Relaxed structures: TiAlO3

In TiAlO3, every Ti atom was replaced by Mn, Co or Ni. Each began in the structure of TiAlO3, and the atoms and the lattice relaxed within its symmetry.

TiAlO3 (R-3), spin-polarized, relaxed in SOGGA (VASP):
{"group": "R-3", "cell": {"a": 4.883, "c": 13.733}, "sites": [["Al", "6c", 0, 0, 0.1519], ["O", "18f", 0.0161, 0.3153, 0.7548], ["Ti", "6c", 0, 0, 0.3509]]}

TiAlO3 (R-3), spin-polarized, relaxed in r2SCAN+rVV10 (our DFT code):
{"group": "R-3", "cell": {"a": 4.886, "c": 13.734}, "sites": [["Al", "6c", 0, 0, 0.1518], ["O", "18f", 0.0171, 0.6488, 0.4217], ["Ti", "6c", 0, 0, 0.3517]]}

MnAlO3 (R-3), spin-polarized, not the ground state, unstable to distortion according to a learned potential, relaxed in PBEsol (our DFT code):
{"group": "R-3", "cell": {"a": 4.907, "c": 13.354}, "sites": [["Al", "6c", 0, 0, 0.1504], ["Mn", "6c", 0, 0, 0.3536], ["O", "18f", 0.0106, 0.7006, 0.7538]]}

MnAlO3 (R-3), spin-polarized, not the ground state, unstable to distortion according to a learned potential, relaxed in SOGGA (VASP):
{"group": "R-3", "cell": {"a": 4.903, "c": 13.338}, "sites": [["Al", "6c", 0, 0, 0.1505], ["Mn", "6c", 0, 0, 0.3535], ["O", "18f", 0.0108, 0.3099, 0.7539]]}

MnAlO3 (R-3), spin-polarized, not the ground state, unstable to distortion according to a learned potential, relaxed in r2SCAN+rVV10 (our DFT code):
{"group": "R-3", "cell": {"a": 4.903, "c": 13.359}, "sites": [["Al", "6c", 0, 0, 0.1506], ["Mn", "6c", 0, 0, 0.3538], ["O", "18f", 0.0126, 0.7018, 0.7542]]}

CoAlO3 (R-3), relaxed in r2SCAN (our DFT code):
{"group": "R-3", "cell": {"a": 4.778, "c": 12.929}, "sites": [["Al", "6c", 0, 0, 0.1463], ["Co", "6c", 0, 0, 0.3444], ["O", "18f", 0.0006, 0.3046, 0.7509]]}

CoAlO3 (R-3), relaxed in SOGGA (VASP):
{"group": "R-3", "cell": {"a": 4.778, "c": 12.824}, "sites": [["Al", "6c", 0, 0, 0.1457], ["Co", "6c", 0, 0, 0.3444], ["O", "18f", 0.0019, 0.6969, 0.2495]]}

CoAlO3 (R-3), relaxed in r2SCAN+rVV10 (our DFT code):
{"group": "R-3", "cell": {"a": 4.769, "c": 12.897}, "sites": [["Al", "6c", 0, 0, 0.1462], ["Co", "6c", 0, 0, 0.3445], ["O", "18f", 0.0004, 0.3047, 0.7509]]}

NiAlO3 (R-3), spin-polarized, relaxed in r2SCAN (our DFT code):
{"group": "R-3", "cell": {"a": 4.831, "c": 13.06}, "sites": [["Al", "6c", 0, 0, 0.148], ["Ni", "6c", 0, 0, 0.3476], ["O", "18f", 0.0039, 0.6976, 0.7527]]}

NiAlO3 (R-3), spin-polarized, relaxed in SOGGA (VASP):
{"group": "R-3", "cell": {"a": 4.829, "c": 12.966}, "sites": [["Al", "6c", 0, 0, 0.1474], ["Ni", "6c", 0, 0, 0.3473], ["O", "18f", 0.0016, 0.3049, 0.7523]]}

NiAlO3 (R-3), spin-polarized, relaxed in r2SCAN+rVV10 (our DFT code):
{"group": "R-3", "cell": {"a": 4.822, "c": 13.023}, "sites": [["Al", "6c", 0, 0, 0.1479], ["Ni", "6c", 0, 0, 0.3477], ["O", "18f", 0.0037, 0.3064, 0.7526]]}

CoAlO3 (R-3), held on the lattice of TiAlO3, relaxed in r2SCAN (our DFT code):
{"group": "R-3", "cell": {"a": 4.895, "c": 13.762}, "sites": [["Al", "6c", 0, 0, 0.1463], ["Co", "6c", 0, 0, 0.3422], ["O", "18f", 0.0014, 0.3027, 0.7507]]}

CoAlO3 (R-3), held on the lattice of TiAlO3, relaxed in PBEsol (our DFT code):
{"group": "R-3", "cell": {"a": 4.887, "c": 13.745}, "sites": [["Al", "6c", 0, 0, 0.1461], ["Co", "6c", 0, 0, 0.3421], ["O", "18f", 0.0012, 0.699, 0.2497]]}

CoAlO3 (R-3), held on the lattice of TiAlO3, relaxed in SOGGA (VASP):
{"group": "R-3", "cell": {"a": 4.883, "c": 13.733}, "sites": [["Al", "6c", 0, 0, 0.1462], ["Co", "6c", 0, 0, 0.3421], ["O", "18f", 0.0017, 0.3025, 0.2498]]}

CoAlO3 (R-3), held on the lattice of TiAlO3, relaxed in r2SCAN+rVV10 (our DFT code):
{"group": "R-3", "cell": {"a": 4.886, "c": 13.733}, "sites": [["Al", "6c", 0, 0, 0.1462], ["Co", "6c", 0, 0, 0.3423], ["O", "18f", 0.0011, 0.3028, 0.7507]]}
